Relaxed structures: GeSi2O6

A uniaxial stress strained GeSi2O6 along [001]. Positive strain is tensile. Indices refer to the conventional cell of the ordered crystal (C222). On the hexagonal axes of the simpler crystal in which Si and Ge aren't told apart, [001] is of the type <0001>. The atoms and the rest of the lattice relaxed, so that the only stress is the imposed one.

GeSi2O6 (C222), -2% uniaxial strain along [001], relaxed in PBE (GPAW) (doubtful):
{"group": "C222", "cell": {"a": 5.234, "b": 9.234, "c": 5.61}, "sites": [["Ge", "2b", 0, 0.5, 0], ["O", "4h", 0, 0.2183, 0.5], ["O", "8l", 0.211, 0.3953, 0.1726], ["Si", "4k", 0.25, 0.25, 0.3353]]}

GeSi2O6 (C222), -1% uniaxial strain along [001], relaxed in PBE (GPAW) (doubtful):
{"group": "C222", "cell": {"a": 5.216, "b": 9.187, "c": 5.667}, "sites": [["Ge", "2b", 0, 0.5, 0], ["O", "4h", 0, 0.218, 0.5], ["O", "8l", 0.2108, 0.3956, 0.1733], ["Si", "4k", 0.25, 0.25, 0.3357]]}

GeSi2O6 (C222), +1% uniaxial strain along [001], relaxed in PBE (GPAW) (doubtful):
{"group": "C222", "cell": {"a": 5.178, "b": 9.095, "c": 5.782}, "sites": [["Ge", "2b", 0, 0.5, 0], ["O", "4h", 0, 0.2174, 0.5], ["O", "8l", 0.2104, 0.3961, 0.1745], ["Si", "4k", 0.25, 0.25, 0.3364]]}

GeSi2O6 (C222), +2% uniaxial strain along [001], relaxed in PBE (GPAW) (doubtful):
{"group": "C222", "cell": {"a": 5.16, "b": 9.049, "c": 5.839}, "sites": [["Ge", "2b", 0, 0.5, 0], ["O", "4h", 0, 0.2171, 0.5], ["O", "8l", 0.2102, 0.3963, 0.1751], ["Si", "4k", 0.25, 0.25, 0.3367]]}

GeSi2O6 (C222), +2% uniaxial strain along [001], other dimensions held, relaxed in PBE (GPAW) (doubtful):
{"group": "C222", "cell": {"a": 5.197, "b": 9.142, "c": 5.839}, "sites": [["Ge", "2b", 0, 0.5, 0], ["O", "4h", 0, 0.2178, 0.5], ["O", "8l", 0.207, 0.3951, 0.175], ["Si", "4k", 0.25, 0.25, 0.3368]]}
